Relaxed structures: AlSbP2Br2

Hydrostatic pressure was applied to AlSbP2Br2. The atoms and the lattice relaxed at each pressure.

AlSbP2Br2 (P2/m), at 1 GPa, relaxed in PBEsol (VASP):
{"group": "P2/m", "cell": {"a": 4.651, "b": 3.856, "c": 7.716, "beta": 98.77}, "sites": [["Al", "1f", 0, 0.5, 0.5], ["Br", "2n", 0.2807, 0.5, 0.8166], ["P", "2m", 0.2932, 0, 0.4208], ["Sb", "1a", 0, 0, 0]]}

AlSbP2Br2 (P2/m), at 2 GPa, relaxed in PBEsol (VASP):
{"group": "P2/m", "cell": {"a": 4.6, "b": 3.839, "c": 7.662, "beta": 98.51}, "sites": [["Al", "1f", 0, 0.5, 0.5], ["Br", "2n", 0.2856, 0.5, 0.8156], ["P", "2m", 0.2934, 0, 0.4184], ["Sb", "1a", 0, 0, 0]]}

AlSbP2Br2 (P2/m), at 3 GPa, relaxed in PBEsol (VASP):
{"group": "P2/m", "cell": {"a": 4.553, "b": 3.825, "c": 7.614, "beta": 98.3}, "sites": [["Al", "1f", 0, 0.5, 0.5], ["Br", "2n", 0.29, 0.5, 0.8147], ["P", "2m", 0.2935, 0, 0.4162], ["Sb", "1a", 0, 0, 0]]}

AlSbP2Br2 (P2/m), at 4 GPa, relaxed in PBEsol (VASP):
{"group": "P2/m", "cell": {"a": 4.51, "b": 3.811, "c": 7.573, "beta": 98.12}, "sites": [["Al", "1f", 0, 0.5, 0.5], ["Br", "2n", 0.2939, 0.5, 0.8138], ["P", "2m", 0.2936, 0, 0.4142], ["Sb", "1a", 0, 0, 0]]}
